Relaxed structures: BAl3P2As2

One point defect at a time was put into BAl3P2As2: As-on-Al antisite (next to 4 As); P vacancy (next to 4 Al); Al-on-As antisite (next to 1 Al and 3 B). The perfect cell has 32 atoms. Its lattice was held, and the atoms relaxed.

BAl3P2As2 (P3m1), relaxed in PBEsol+D3(BJ) (GPAW):
{"group": "P3m1", "cell": {"a": 3.737, "c": 12.545}, "sites": [["Al", "1a", 0, 0, 0.2391], ["Al", "1a", 0, 0, 0.7636], ["Al", "1c", "2/3", "1/3", 0.4934], ["As", "1a", 0, 0, 0.9594], ["As", "1c", "2/3", "1/3", 0.6865], ["B", "1c", "2/3", "1/3", 0.0123], ["P", "1a", 0, 0, 0.426], ["P", "1c", "2/3", "1/3", 0.1698]]}

A neutral As-on-Al antisite (next to 4 As) in BAl3P2As2 (P3m1), 32-atom cell, relaxed in r2SCAN (VASP):
{"group": "P3m1", "cell": {"a": 7.553, "c": 12.604}, "sites": [["Al", "1b", "1/3", "2/3", 0.2374], ["Al", "1c", "2/3", "1/3", 0.4922], ["Al", "3d", 0.1655, 0.3311, 0.4898], ["Al", "3d", 0.3344, 0.1672, 0.2379], ["Al", "3d", 0.3375, 0.1688, 0.7662], ["As", "1b", "1/3", "2/3", 0.7606], ["As", "1b", "1/3", "2/3", 0.9682], ["As", "1c", "2/3", "1/3", 0.6867], ["As", "3d", 0.1583, 0.3166, 0.6837], ["As", "3d", 0.3312, 0.1656, 0.9606], ["B", "1c", "2/3", "1/3", 0.0127], ["B", "3d", 0.1642, 0.3284, 0.0136], ["P", "1b", "1/3", "2/3", 0.4264], ["P", "1c", "2/3", "1/3", 0.1705], ["P", "3d", 0.166, 0.332, 0.1714], ["P", "3d", 0.3351, 0.1675, 0.4251]]}

A neutral As-on-Al antisite (next to 4 As) in BAl3P2As2 (P3m1), 32-atom cell, relaxed in PBEsol (Quantum ESPRESSO):
{"group": "P3m1", "cell": {"a": 7.53, "c": 12.605}, "sites": [["Al", "1b", "1/3", "2/3", 0.2379], ["Al", "1c", "2/3", "1/3", 0.4907], ["Al", "3d", 0.1654, 0.3307, 0.4901], ["Al", "3d", 0.3339, 0.167, 0.2374], ["Al", "3d", 0.3398, 0.1699, 0.7678], ["As", "1b", "1/3", "2/3", 0.7613], ["As", "1b", "1/3", "2/3", 0.9686], ["As", "1c", "2/3", "1/3", 0.6848], ["As", "3d", 0.1577, 0.3154, 0.6842], ["As", "3d", 0.3329, 0.1664, 0.9621], ["B", "1c", "2/3", "1/3", 0.0129], ["B", "3d", 0.1655, 0.3309, 0.013], ["P", "1b", "1/3", "2/3", 0.4265], ["P", "1c", "2/3", "1/3", 0.1699], ["P", "3d", 0.1664, 0.3329, 0.1704], ["P", "3d", 0.3346, 0.1673, 0.4242]]}

A neutral As-on-Al antisite (next to 4 As) in BAl3P2As2 (P3m1), 32-atom cell, relaxed in PBEsol+D3(BJ) (GPAW):
{"group": "P3m1", "cell": {"a": 7.473, "c": 12.545}, "sites": [["Al", "1a", 0, 0, 0.2378], ["Al", "1b", "1/3", "2/3", 0.4911], ["Al", "3d", 0.0006, 0.5003, 0.2377], ["Al", "3d", 0.0065, 0.5032, 0.7683], ["Al", "3d", 0.3357, 0.1679, 0.4906], ["As", "1a", 0, 0, 0.762], ["As", "1a", 0, 0, 0.9685], ["As", "1b", "1/3", "2/3", 0.6846], ["As", "3d", 0.3507, 0.1754, 0.6842], ["As", "3d", 0.5006, 0.0012, 0.9621], ["B", "1b", "1/3", "2/3", 0.0124], ["B", "3d", 0.3369, 0.1685, 0.0123], ["P", "1a", 0, 0, 0.4262], ["P", "1b", "1/3", "2/3", 0.1695], ["P", "3d", 0.0012, 0.5006, 0.4242], ["P", "3d", 0.334, 0.167, 0.1698]]}

A neutral As-on-Al antisite (next to 4 As) in BAl3P2As2 (P3m1), 32-atom cell, relaxed in LDA (CP2K):
{"group": "P3m1", "cell": {"a": 7.474, "c": 12.502}, "sites": [["Al", "1b", "1/3", "2/3", 0.2366], ["Al", "1c", "2/3", "1/3", 0.4918], ["Al", "3d", 0.1656, 0.3311, 0.4902], ["Al", "3d", 0.3344, 0.1672, 0.2375], ["Al", "3d", 0.3388, 0.1694, 0.7676], ["As", "1b", "1/3", "2/3", 0.7615], ["As", "1b", "1/3", "2/3", 0.969], ["As", "1c", "2/3", "1/3", 0.6862], ["As", "3d", 0.1575, 0.3149, 0.6842], ["As", "3d", 0.3313, 0.1656, 0.9617], ["B", "1c", "2/3", "1/3", 0.0123], ["B", "3d", 0.1641, 0.3282, 0.0129], ["P", "1b", "1/3", "2/3", 0.4259], ["P", "1c", "2/3", "1/3", 0.1698], ["P", "3d", 0.1659, 0.3319, 0.1704], ["P", "3d", 0.3348, 0.1674, 0.4246]]}

A neutral P vacancy (next to 4 Al) in BAl3P2As2 (P3m1), 32-atom cell, spin-polarized, relaxed in r2SCAN (VASP):
{"group": "P3m1", "cell": {"a": 7.553, "c": 12.604}, "sites": [["Al", "1a", 0, 0, 0.2577], ["Al", "1a", 0, 0, 0.763], ["Al", "1b", "1/3", "2/3", 0.494], ["Al", "3d", 0.0012, 0.5006, 0.2386], ["Al", "3d", 0.3187, 0.1594, 0.4863], ["Al", "3d", 0.5014, 0.0028, 0.7602], ["As", "1a", 0, 0, 0.96], ["As", "1b", "1/3", "2/3", 0.6882], ["As", "3d", 0.3302, 0.1651, 0.6823], ["As", "3d", 0.5002, 0.0003, 0.959], ["B", "1b", "1/3", "2/3", 0.0113], ["B", "3d", 0.3294, 0.1647, 0.0159], ["P", "1b", "1/3", "2/3", 0.1693], ["P", "3d", 0.0012, 0.5006, 0.4259], ["P", "3d", 0.3284, 0.1642, 0.1753]]}

A neutral P vacancy (next to 4 Al) in BAl3P2As2 (P3m1), 32-atom cell, spin-polarized, relaxed in PBEsol (Quantum ESPRESSO):
{"group": "P3m1", "cell": {"a": 7.53, "c": 12.605}, "sites": [["Al", "1a", 0, 0, 0.2616], ["Al", "1a", 0, 0, 0.7642], ["Al", "1b", "1/3", "2/3", 0.4943], ["Al", "3d", 0.0015, 0.5008, 0.2387], ["Al", "3d", 0.3132, 0.1566, 0.4839], ["Al", "3d", 0.5022, 0.0045, 0.7606], ["As", "1a", 0, 0, 0.9614], ["As", "1b", "1/3", "2/3", 0.689], ["As", "3d", 0.3292, 0.1646, 0.6804], ["As", "3d", 0.5005, 0.0011, 0.9603], ["B", "1b", "1/3", "2/3", 0.0106], ["B", "3d", 0.3293, 0.1646, 0.0164], ["P", "1b", "1/3", "2/3", 0.168], ["P", "3d", 0.0007, 0.5003, 0.4257], ["P", "3d", 0.327, 0.1635, 0.1755]]}

A neutral P vacancy (next to 4 Al) in BAl3P2As2 (P3m1), 32-atom cell, spin-polarized, relaxed in PBEsol+D3(BJ) (GPAW):
{"group": "P3m1", "cell": {"a": 7.473, "c": 12.545}, "sites": [["Al", "1a", 0, 0, 0.2655], ["Al", "1a", 0, 0, 0.7648], ["Al", "1b", "1/3", "2/3", 0.4954], ["Al", "3d", 0.002, 0.501, 0.2392], ["Al", "3d", 0.3079, 0.1539, 0.4823], ["Al", "3d", 0.503, 0.006, 0.7605], ["As", "1a", 0, 0, 0.9617], ["As", "1b", "1/3", "2/3", 0.6899], ["As", "3d", 0.3282, 0.1641, 0.6788], ["As", "3d", 0.5009, 0.0018, 0.9603], ["B", "1b", "1/3", "2/3", 0.0095], ["B", "3d", 0.3287, 0.1644, 0.0166], ["P", "1b", "1/3", "2/3", 0.1671], ["P", "3d", 0.0003, 0.5002, 0.426], ["P", "3d", 0.3257, 0.1628, 0.1762]]}

A neutral P vacancy (next to 4 Al) in BAl3P2As2 (P3m1), 32-atom cell, spin-polarized, relaxed in LDA (CP2K):
{"group": "P3m1", "cell": {"a": 7.474, "c": 12.502}, "sites": [["Al", "1a", 0, 0, 0.2606], ["Al", "1a", 0, 0, 0.7641], ["Al", "1b", "1/3", "2/3", 0.4942], ["Al", "3d", 0.0013, 0.5007, 0.2383], ["Al", "3d", 0.3147, 0.1574, 0.4851], ["Al", "3d", 0.5019, 0.0038, 0.7606], ["As", "1a", 0, 0, 0.9609], ["As", "1b", "1/3", "2/3", 0.6888], ["As", "3d", 0.3295, 0.1648, 0.6815], ["As", "3d", 0.5004, 0.0008, 0.9598], ["B", "1b", "1/3", "2/3", 0.0106], ["B", "3d", 0.3293, 0.1647, 0.0159], ["P", "1b", "1/3", "2/3", 0.1682], ["P", "3d", 0.0007, 0.5003, 0.4257], ["P", "3d", 0.3273, 0.1636, 0.1752]]}

A neutral Al-on-As antisite (next to 1 Al and 3 B) in BAl3P2As2 (P3m1), 32-atom cell, spin-polarized, relaxed in r2SCAN (VASP):
{"group": "P3m1", "cell": {"a": 7.553, "c": 12.604}, "sites": [["Al", "1b", "1/3", "2/3", 0.2393], ["Al", "1b", "1/3", "2/3", 0.7557], ["Al", "1b", "1/3", "2/3", 0.9684], ["Al", "1c", "2/3", "1/3", 0.4951], ["Al", "3d", 0.1661, 0.3323, 0.4921], ["Al", "3d", 0.3325, 0.1662, 0.7631], ["Al", "3d", 0.3339, 0.167, 0.2396], ["As", "1c", "2/3", "1/3", 0.6889], ["As", "3d", 0.1653, 0.3305, 0.6856], ["As", "3d", 0.3281, 0.1641, 0.9589], ["B", "1c", "2/3", "1/3", 0.0132], ["B", "3d", 0.1608, 0.3216, 0.0123], ["P", "1b", "1/3", "2/3", 0.4264], ["P", "1c", "2/3", "1/3", 0.1706], ["P", "3d", 0.1657, 0.3313, 0.1692], ["P", "3d", 0.3348, 0.1674, 0.4266]]}

A neutral Al-on-As antisite (next to 1 Al and 3 B) in BAl3P2As2 (P3m1), 32-atom cell, spin-polarized, relaxed in PBEsol (Quantum ESPRESSO):
{"group": "P3m1", "cell": {"a": 7.53, "c": 12.605}, "sites": [["Al", "1a", 0, 0, 0.2387], ["Al", "1a", 0, 0, 0.7597], ["Al", "1a", 0, 0, 0.97], ["Al", "1b", "1/3", "2/3", 0.4957], ["Al", "3d", 0.001, 0.5005, 0.2395], ["Al", "3d", 0.3345, 0.1672, 0.492], ["Al", "3d", 0.5008, 0.0016, 0.764], ["As", "1b", "1/3", "2/3", 0.6892], ["As", "3d", 0.3351, 0.1676, 0.6853], ["As", "3d", 0.5026, 0.0052, 0.9598], ["B", "1b", "1/3", "2/3", 0.0125], ["B", "3d", 0.3463, 0.1732, 0.012], ["P", "1a", 0, 0, 0.4256], ["P", "1b", "1/3", "2/3", 0.1692], ["P", "3d", 0.002, 0.501, 0.4261], ["P", "3d", 0.3358, 0.1679, 0.1678]]}

A neutral Al-on-As antisite (next to 1 Al and 3 B) in BAl3P2As2 (P3m1), 32-atom cell, spin-polarized, relaxed in PBEsol+D3(BJ) (GPAW):
{"group": "P3m1", "cell": {"a": 7.473, "c": 12.545}, "sites": [["Al", "1a", 0, 0, 0.2388], ["Al", "1a", 0, 0, 0.7615], ["Al", "1a", 0, 0, 0.9707], ["Al", "1b", "1/3", "2/3", 0.4964], ["Al", "3d", 0.001, 0.5005, 0.2398], ["Al", "3d", 0.3343, 0.1672, 0.4924], ["Al", "3d", 0.501, 0.002, 0.7643], ["As", "1b", "1/3", "2/3", 0.6893], ["As", "3d", 0.3344, 0.1672, 0.6851], ["As", "3d", 0.5025, 0.0051, 0.9596], ["B", "1b", "1/3", "2/3", 0.0118], ["B", "3d", 0.3474, 0.1737, 0.0114], ["P", "1a", 0, 0, 0.4253], ["P", "1b", "1/3", "2/3", 0.1687], ["P", "3d", 0.0021, 0.5011, 0.426], ["P", "3d", 0.3358, 0.1679, 0.1673]]}

A neutral Al-on-As antisite (next to 1 Al and 3 B) in BAl3P2As2 (P3m1), 32-atom cell, spin-polarized, relaxed in LDA (CP2K):
{"group": "P3m1", "cell": {"a": 7.474, "c": 12.502}, "sites": [["Al", "1a", 0, 0, 0.2387], ["Al", "1a", 0, 0, 0.7594], ["Al", "1a", 0, 0, 0.9691], ["Al", "1b", "1/3", "2/3", 0.4958], ["Al", "3d", 0.001, 0.5005, 0.2394], ["Al", "3d", 0.3345, 0.1672, 0.4924], ["Al", "3d", 0.5007, 0.0015, 0.7638], ["As", "1b", "1/3", "2/3", 0.6895], ["As", "3d", 0.3352, 0.1676, 0.6858], ["As", "3d", 0.5026, 0.0052, 0.9594], ["B", "1b", "1/3", "2/3", 0.0122], ["B", "3d", 0.3465, 0.1732, 0.0118], ["P", "1a", 0, 0, 0.4258], ["P", "1b", "1/3", "2/3", 0.1693], ["P", "3d", 0.0019, 0.5009, 0.4262], ["P", "3d", 0.3357, 0.1679, 0.1679]]}
